Hexagonal KCo2In9 from first principles

The starting structure is Materials Project mp-571263.

Method
VASP relaxed the atoms and the lattice in PBE, with PBE PAW potentials (K_sv, Co, In_d), a 520 eV cutoff, Gaussian smearing of 0.1 eV and 4×4×6 k-points along the computed cell's own vectors. The spins are collinear and spin–orbit coupling is left out, so no moment has an orbital part. An atom's moment is the part within a sphere round it, so the atoms' moments needn't add up to the cell's.

Computing times, on virtual CPUs of a shared Intel Xeon server
Method | k-points | Work | Runs | Total CPU time
PBE (VASP) | 4×4×6 | 1 cell of 12 atoms, relaxed | 8 | 7.8 h
A total includes any relaxation, mostly from another method's geometry, and further runs for band edges, spin states, other properties or references, whose cells and meshes can differ.

The PBE formation energy is against the pure elements, each relaxed by the same method, and has no fitted corrections. In a test on known compounds, such values lay typically 0.05 eV per atom from measured enthalpies, and over 0.18 in one case of ten. It doesn't show whether the crystal is stable against other compounds.

Structure
The crystal is hexagonal, P6/mmm (No. 191), with a = 8.866 Å, c = 4.293 Å. These and the sites are of the conventional cell, and the computed one has 12 atoms.

Element | Site | Position | Spin moment in PBE (μB)
K | 1a | 0, 0, 0 | 0.00
Co | 2c | 1/3, 2/3, 0 | 0.00
In | 6m | 0.2099, 0.4197, 1/2 | 0.00
In | 3f | 0, 1/2, 0 | 0.00

Results
Property | Method and value
Net spin moment of the 12-atom cell | PBE gives 0.00 μB
Formation energy | PBE gives −0.078 eV/atom
Volume | PBE gives 24.35 Å³ per atom

In PBE the state given has no atom with a moment of 0.1 μB or more, and no gap or one of under 0.1 eV. Its spins started with sizes of 2.5 μB on Co. The crystal was first relaxed from a start with parallel spins, and two other patterns of signs were then tried at that geometry. Both ended with much the same moments as the first. An order that wasn't tried may lie lower. The relaxation kept the symmetry of the atoms and their starting spins. Any distortions of under 0.02 Å were then averaged out.

Experiment
The measured lattice constant a is 8.7915 Å at 293 K (Lei et al., 2009), while PBE gives 8.866 Å. The measured lattice constant c is 4.2364 Å at 293 K (Lei et al., 2009), while PBE gives 4.293 Å.